Relaxed structures: LuAu2In

The amount of Al in LuAu2In was varied, by putting it in place of one In atom in cells of 32 and 16 atoms. In each cell the atoms and the lattice relaxed.

LuAu2In (Fm-3m), relaxed in r2SCAN (VASP):
{"group": "Fm-3m", "cell": {"a": 6.87}, "sites": [["Au", "8c", 0.25, 0.25, 0.25], ["In", "4a", 0, 0, 0], ["Lu", "4b", 0, 0, 0.5]]}

LuAu2In (Fm-3m), relaxed in rSCAN (VASP):
{"group": "Fm-3m", "cell": {"a": 6.868}, "sites": [["Au", "8c", 0.25, 0.25, 0.25], ["In", "4a", 0, 0, 0], ["Lu", "4b", 0, 0, 0.5]]}

Al substituting for In in LuAu2In (Fm-3m), 12.5% Al, relaxed in r2SCAN (VASP):
{"group": "Fm-3m", "cell": {"a": 13.694}, "sites": [["Al", "4a", 0, 0, 0], ["Au", "32f", 0.1176, 0.1176, 0.1176], ["Au", "32f", 0.1266, 0.1266, 0.3734], ["In", "4b", 0, 0, 0.5], ["In", "24d", 0, 0.25, 0.25], ["Lu", "8c", 0.25, 0.25, 0.25], ["Lu", "24e", 0, 0, 0.2531]]}

Al substituting for In in LuAu2In (Fm-3m), 12.5% Al, relaxed in PBE (GPAW):
{"group": "Fm-3m", "cell": {"a": 13.823}, "sites": [["Al", "4a", 0, 0, 0], ["Au", "32f", 0.1183, 0.1183, 0.1183], ["Au", "32f", 0.1264, 0.1264, 0.3736], ["In", "4b", 0, 0, 0.5], ["In", "24d", 0, 0.25, 0.25], ["Lu", "8c", 0.25, 0.25, 0.25], ["Lu", "24e", 0, 0, 0.2526]]}

Al substituting for In in LuAu2In (Fm-3m), 25% Al, relaxed in r2SCAN (VASP):
{"group": "Pm-3m", "cell": {"a": 6.826}, "sites": [["Al", "1a", 0, 0, 0], ["Au", "8g", 0.2408, 0.2408, 0.2408], ["In", "3c", 0, 0.5, 0.5], ["Lu", "1b", 0.5, 0.5, 0.5], ["Lu", "3d", 0, 0, 0.5]]}

Al substituting for In in LuAu2In (Fm-3m), 25% Al, relaxed in PBE (GPAW):
{"group": "Pm-3m", "cell": {"a": 6.891}, "sites": [["Al", "1a", 0, 0, 0], ["Au", "8g", 0.2414, 0.2414, 0.2414], ["In", "3c", 0, 0.5, 0.5], ["Lu", "1b", 0.5, 0.5, 0.5], ["Lu", "3d", 0, 0, 0.5]]}

Al substituting for In in LuAu2In (Fm-3m), 25% Al, relaxed in rSCAN (VASP):
{"group": "Pm-3m", "cell": {"a": 6.832}, "sites": [["Al", "1a", 0, 0, 0], ["Au", "8g", 0.241, 0.241, 0.241], ["In", "3c", 0, 0.5, 0.5], ["Lu", "1b", 0.5, 0.5, 0.5], ["Lu", "3d", 0, 0, 0.5]]}
